Relaxed structures: Li2CuW2O8

In Li2CuW2O8, a fraction x of the W atoms was replaced by Mo. Every composition used one cell of 13 atoms with 2 of these sites, and the atoms and the lattice relaxed.

Li2CuW2O8 (P-1), spin-polarized, relaxed in PBE:
{"group": "P-1", "cell": {"a": 5.095, "b": 5.471, "c": 5.981, "alpha": 71.9, "beta": 84.04, "gamma": 67.64}, "sites": [["Cu", "1e", 0.5, 0.5, 0], ["Li", "2i", 0.0679, 0.4146, 0.7821], ["O", "2i", 0.1355, 0.7798, 0.6354], ["O", "2i", 0.2413, 0.7515, 0.175], ["O", "2i", 0.2741, 0.2741, 0.0951], ["O", "2i", 0.3489, 0.1982, 0.5794], ["W", "2i", 0.276, 0.9612, 0.3404]]}

Li2CuW2O8 (P-1), spin-polarized, relaxed in r2SCAN:
{"group": "P-1", "cell": {"a": 4.993, "b": 5.452, "c": 5.873, "alpha": 71.35, "beta": 85.11, "gamma": 66.62}, "sites": [["Cu", "1e", 0.5, 0.5, 0], ["Li", "2i", 0.0606, 0.4218, 0.7728], ["O", "2i", 0.145, 0.7791, 0.6444], ["O", "2i", 0.2398, 0.7487, 0.1767], ["O", "2i", 0.2769, 0.271, 0.0898], ["O", "2i", 0.34, 0.2073, 0.5692], ["W", "2i", 0.2758, 0.9604, 0.3385]]}

Li2CuMo2O8 (P-1), spin-polarized, relaxed in r2SCAN:
{"group": "P-1", "cell": {"a": 4.999, "b": 5.479, "c": 5.888, "alpha": 69.76, "beta": 84.15, "gamma": 66.43}, "sites": [["Cu", "1e", 0.5, 0.5, 0], ["Li", "2i", 0.0574, 0.4289, 0.7767], ["Mo", "2i", 0.2803, 0.9475, 0.3372], ["O", "2i", 0.1491, 0.7791, 0.6452], ["O", "2i", 0.2372, 0.7488, 0.1736], ["O", "2i", 0.2742, 0.2735, 0.0942], ["O", "2i", 0.3438, 0.2109, 0.5762]]}
